Computed properties of V2GeSi3 (Amm2)

V2GeSi3 was built from W2GeSi3 (Amm2; itself made from WSi2 by substitution) by replacing W by V.

Method
The geometry is from PBEsol (GPAW, 500 eV cutoff) under symmetry constraints. Values from the machine-learned potential MACE-MPA-0 and optB86b-vdW (VASP) follow a separate relaxation.

Computing times, on virtual CPUs of a shared server
Method | k-points | One run
PBEsol (GPAW) | 8×9×9 | 4 min on 2 CPUs
optB86b-vdW (VASP) | 8×9×9 | not given
r2SCAN (VASP) | 8×9×9 | not given
MACE-MPA-0 | n/a | under 1 s on 1 CPU
One run is the wall time to compute the 6-atom cell from scratch, at fixed geometry with those k-points, plus any analysis of its bands, orbitals and charges, which differs between methods.

The density of states is a broadened average over interpolated bands, and can be 20% or more from the value at the Fermi level itself.

Structure
The crystal is orthorhombic (Amm2). Its primitive cell in POSCAR format:
V2GeSi3
1.0
4.4569 0 0
0 2.231 3.935
0 -2.231 3.935
Si Ge V
3 1 2
Direct
0 0.6604 0.6604
0 0.3357 0.3357
0.5 0.1653 0.1653
0.5 0.8359 0.8359
0 0.0027 0.0027
0.5 0.4999 0.4999

Stability
At 0 K, MACE-MPA-0 finds no imaginary vibration in a supercell of 48 atoms.

Properties
Method | Formation energy (eV/atom) | Volume per atom (Å³) | Bulk modulus (GPa) | Density of states at E_F (states/eV per atom)
PBEsol | −0.422 | 13.04 | n/a | 0.42
MACE-MPA-0 | −0.335 | 13.14 | 168 | n/a
optB86b-vdW | −0.309 | 13.30 | n/a | 0.43

It has no band gap in PBEsol, and the states at the Fermi level are mainly V d.